Relaxed structures: ZnBi2MnO6

One point defect at a time was put into ZnBi2MnO6: O vacancy (3-fold site); O interstitial; H interstitial. The perfect cell has 30 atoms. Its lattice was held, and the atoms relaxed.

A neutral O vacancy (3-fold site) in ZnBi2MnO6 (R3), 30-atom cell, spin-polarized, relaxed in HSE06:
29
Lattice="-5.531 0 0 2.7655 -4.7899 0 0 0 13.7358" pbc="T T T"
O -4.179 -1.95 0.514
O -2.362 -0.166 0.542
O -1.7 -2.654 0.585
Zn 0.042 -3.177 1.397
Bi -2.77 -1.601 2.292
O 1.408 -3.542 2.879
O -0.413 -1.564 2.981
O -1.2 -4.366 3.09
Mn 2.684 -4.77 3.932
Bi -0.035 -3.178 4.491
O -2.417 -3.355 5.184
O -1.526 -0.385 5.19
Zn -2.74 -1.638 6.139
Bi -0.007 -0.044 6.882
O 1.569 -2.719 7.551
O -1.185 -2.095 7.575
O -3.115 -0.012 7.587
Mn 0.016 -3.201 8.512
Bi -2.752 -1.596 9.191
O 1.055 -4.254 9.746
O 0.421 -1.776 9.737
O -1.401 -3.565 9.756
Zn -5.509 -0.005 10.573
Bi 0.022 -3.203 11.482
O -3.073 -3.184 12.097
O -1.18 -1.107 12.102
O -3.924 -0.498 12.086
Mn -2.739 -1.591 13.06
Bi -5.511 0 13.677

A neutral O vacancy (3-fold site) in ZnBi2MnO6 (R3), 30-atom cell, spin-polarized, relaxed in PBEsol:
29
Lattice="-5.5173 0 0 2.7586 -4.7781 0 0 0 13.507" pbc="T T T"
Bi -2.744 -4.776 0.024
O -4.182 -1.932 0.527
O -2.332 -0.152 0.531
O -1.697 -2.673 0.569
Zn 0.033 -3.172 1.421
Bi -2.76 -1.589 2.341
O 1.471 -3.552 2.855
O -0.378 -1.553 2.907
O -1.18 -4.349 3.01
Mn 2.717 -4.763 3.866
Bi 0.002 -3.138 4.534
O -2.363 -3.333 5.079
O -1.538 -0.357 5.061
Zn -2.784 -1.602 6.003
Bi -0.019 -0.025 6.826
O 1.546 -2.763 7.35
O -1.186 -2.07 7.396
O -3.161 -0.028 7.403
Mn -0.001 -3.196 8.329
Bi -2.743 -1.595 9.097
O 1.043 -4.281 9.55
O 0.431 -1.772 9.545
O -1.43 -3.546 9.57
Zn -5.502 -0.013 10.412
Bi 0.018 -3.2 11.342
O -3.101 -3.18 11.872
O -1.174 -1.133 11.868
O -3.91 -0.489 11.855
Mn -2.735 -1.59 12.834

A neutral O vacancy (3-fold site) in ZnBi2MnO6 (R3), 30-atom cell, spin-polarized, relaxed in r2SCAN:
29
Lattice="-5.5351 0 0 2.7675 -4.7935 0 0 0 13.6447" pbc="T T T"
O -4.192 -1.956 0.522
O -2.364 -0.155 0.54
O -1.697 -2.664 0.583
Zn 0.034 -3.182 1.417
Bi -2.771 -1.603 2.321
O 1.436 -3.558 2.866
O -0.387 -1.561 2.941
O -1.193 -4.353 3.055
Mn 2.705 -4.778 3.91
Bi -0.018 -3.172 4.514
O -2.411 -3.334 5.138
O -1.549 -0.373 5.126
Zn -2.762 -1.62 6.091
Bi 0 -0.036 6.856
O 1.569 -2.735 7.466
O -1.187 -2.088 7.495
O -3.136 -0.025 7.501
Mn 0.013 -3.204 8.433
Bi -2.749 -1.601 9.158
O 1.059 -4.274 9.668
O -1.418 -3.571 9.679
O 0.422 -1.773 9.663
Zn -5.513 -0.009 10.52
Bi 0.021 -3.208 11.432
O -3.087 -3.194 12.004
O -1.177 -1.115 12.008
O -3.933 -0.499 11.989
Mn -2.745 -1.594 12.968
Bi -5.521 -0.003 13.633

A neutral O interstitial in ZnBi2MnO6 (R3), 30-atom cell, spin-polarized, relaxed in HSE06:
31
Lattice="-5.531 0 0 2.7655 -4.7899 0 0 0 13.7358" pbc="T T T"
O -1.452 -2.748 0.194
Bi -2.851 -4.51 0.285
O -2.503 -0.299 0.532
O -3.949 -2.526 0.693
Zn -0.107 -3.157 1.591
O -1.705 -4.568 2.405
Bi -2.886 -1.318 2.496
O 1.101 -4.28 3
O -0.452 -1.881 3.115
Mn -0.11 -0.209 3.825
O -2.755 -3.212 4.407
O -4.172 -0.979 4.77
Bi 0.396 -3.035 4.933
O -1.14 -0.39 5.411
O -2.066 -3.048 5.619
Zn -2.721 -1.256 6.227
O 1.223 -2.753 7.239
Bi -2.767 -4.397 7.368
O -3.135 -0.118 7.725
O -1.505 -2.529 7.968
Mn 0.035 -3.27 8.632
O 1.508 -4.329 9.354
Bi -2.697 -1.3 9.616
O 0.407 -1.869 9.825
O -0.946 -4.069 10.054
Zn -2.692 -4.707 10.777
Bi 0.015 -2.836 11.847
O -1.554 -1.142 11.815
O -3.172 -3.288 12.095
O -4.318 -0.92 12.3
Mn -2.809 -1.695 13.084

A neutral O interstitial in ZnBi2MnO6 (R3), 30-atom cell, spin-polarized, relaxed in PBEsol:
31
Lattice="-5.5173 0 0 2.7586 -4.7781 0 0 0 13.507" pbc="T T T"
Bi -5.413 -0.011 0.217
O -1.617 -2.786 0.34
O -4.246 -2.101 0.52
O -2.365 -0.262 0.555
Zn -0.041 -3.246 1.522
O -1.708 -4.652 2.341
Bi -2.823 -1.457 2.437
O 1.086 -4.354 3.006
O -0.467 -1.989 3.074
Mn -0.067 -0.299 3.767
O -2.715 -3.304 4.357
O -4.1 -1.052 4.676
Bi 0.378 -3.143 4.891
O -1.087 -0.505 5.395
O -2.023 -3.156 5.591
Zn -2.737 -1.364 6.228
O 1.35 -2.722 7.214
Bi 2.673 -4.652 7.289
O -0.484 -4.716 7.498
O -1.265 -1.979 7.717
Mn -0.018 -3.145 8.453
O 1.171 -4.275 9.462
Bi -2.628 -1.517 9.502
O -1.377 -3.558 9.725
O 0.47 -1.772 9.678
Zn -2.73 -4.766 10.588
Bi -0.021 -3.106 11.553
O -1.373 -1.213 11.672
O -3.201 -3.17 11.815
O -3.976 -0.509 11.949
Mn -2.786 -1.67 12.848

A neutral O interstitial in ZnBi2MnO6 (R3), 30-atom cell, spin-polarized, relaxed in r2SCAN:
31
Lattice="-5.5351 0 0 2.7675 -4.7935 0 0 0 13.6447" pbc="T T T"
O -1.451 -2.749 0.201
Bi -2.851 -4.542 0.278
O -2.503 -0.29 0.544
O -3.969 -2.518 0.695
Zn -0.101 -3.209 1.577
O -1.706 -4.597 2.396
Bi -2.879 -1.381 2.505
O 1.098 -4.308 2.992
O -0.469 -1.928 3.086
Mn -0.102 -0.25 3.801
O -2.753 -3.267 4.407
O -4.179 -1.018 4.757
Bi 0.358 -3.104 4.922
O -1.172 -0.466 5.411
O -2.039 -3.131 5.636
Zn -2.764 -1.366 6.263
O 1.303 -2.728 7.175
Bi -2.846 -4.6 7.288
O -3.177 -0.018 7.614
O -1.353 -2.214 7.863
Mn 0.039 -3.18 8.549
O 1.479 -4.293 9.3
Bi -2.676 -1.27 9.529
O 0.447 -1.804 9.771
O -1.002 -3.957 9.946
Zn -2.691 -4.696 10.688
O -1.554 -1.121 11.719
Bi 0.011 -2.845 11.758
O -3.179 -3.28 11.997
O -4.319 -0.879 12.215
Mn -2.816 -1.686 12.995

A neutral H interstitial in ZnBi2MnO6 (R3), 30-atom cell, spin-polarized, relaxed in HSE06:
31
Lattice="-5.531 0 0 2.7655 -4.7899 0 0 0 13.7358" pbc="T T T"
Bi 0.015 -0.058 0.032
O -4.189 -1.991 0.531
O -1.733 -2.682 0.574
O -2.339 -0.179 0.555
Zn 0.018 -3.21 1.442
Bi -2.704 -1.619 2.311
O -0.42 -1.695 2.842
O 1.629 -3.603 2.937
O -1.16 -4.272 2.956
Mn -2.735 -4.745 3.883
Bi 0.021 -3.112 4.454
O -4.508 -0.988 5.154
O -1.397 -0.243 5.235
O -2.179 -3.123 5.584
Zn -2.854 -1.341 5.992
H -1.323 -2.664 6.833
Bi 2.703 -4.708 6.91
O -3.896 -2.82 7.722
O -1.019 -2.229 7.676
O -2.968 -0.121 7.69
Mn 0.129 -3.342 8.683
Bi -2.78 -1.692 9.304
O -1.35 -3.656 9.846
O 0.494 -1.871 9.84
O 1.098 -4.353 9.9
Zn -5.46 -0.093 10.683
Bi 0.03 -3.282 11.636
O -3.086 -3.221 12.14
O -3.917 -0.523 12.126
O -1.155 -1.174 12.161
Mn -2.743 -1.645 13.091

A neutral H interstitial in ZnBi2MnO6 (R3), 30-atom cell, spin-polarized, relaxed in PBEsol:
31
Lattice="-5.5173 0 0 2.7586 -4.7781 0 0 0 13.507" pbc="T T T"
Bi 0.023 -0.045 0.11
O -4.186 -1.978 0.531
O -2.316 -0.171 0.546
O -1.717 -2.7 0.551
Zn 0.021 -3.205 1.432
Bi -2.705 -1.611 2.335
O -0.39 -1.678 2.794
O -1.149 -4.299 2.891
O 1.646 -3.62 2.86
Mn -2.721 -4.751 3.821
Bi 0.046 -3.129 4.46
O -4.5 -1.028 5.075
O -1.391 -0.262 5.138
O -2.153 -3.138 5.454
Zn -2.844 -1.362 5.917
H -1.362 -2.654 6.663
Bi 2.724 -4.736 6.886
O -3.882 -2.797 7.544
O -1.022 -2.174 7.508
O -3.028 -0.089 7.516
Mn 0.121 -3.313 8.507
Bi -2.758 -1.679 9.218
O 1.089 -4.36 9.7
O -1.381 -3.611 9.662
O 0.491 -1.845 9.671
Zn -5.453 -0.072 10.516
Bi 0.028 -3.242 11.496
O -3.101 -3.205 11.9
O -1.146 -1.181 11.924
O -3.904 -0.507 11.901
Mn -2.733 -1.635 12.851

A neutral H interstitial in ZnBi2MnO6 (R3), 30-atom cell, spin-polarized, relaxed in r2SCAN:
31
Lattice="-5.5351 0 0 2.7675 -4.7935 0 0 0 13.6447" pbc="T T T"
Bi 0.021 -0.05 0.077
O -4.197 -1.996 0.534
O -1.719 -2.694 0.566
O -2.335 -0.173 0.558
Zn 0.021 -3.216 1.447
Bi -2.71 -1.62 2.335
O -0.403 -1.703 2.824
O -1.152 -4.295 2.923
O 1.632 -3.626 2.901
Mn -2.734 -4.761 3.858
Bi 0.03 -3.131 4.47
O -4.507 -1.013 5.125
O -1.406 -0.276 5.201
O -2.193 -3.146 5.507
Zn -2.862 -1.371 5.979
H -1.339 -2.671 6.761
Bi 2.706 -4.731 6.899
O -3.892 -2.796 7.638
O -1.026 -2.209 7.591
O -2.984 -0.105 7.614
Mn 0.127 -3.327 8.607
Bi -2.782 -1.678 9.278
O 1.107 -4.348 9.818
O -1.365 -3.642 9.77
O 0.487 -1.843 9.767
Zn -5.468 -0.073 10.628
Bi 0.028 -3.263 11.585
O -3.093 -3.222 12.039
O -3.92 -0.513 12.032
O -1.149 -1.171 12.061
Mn -2.741 -1.642 12.996
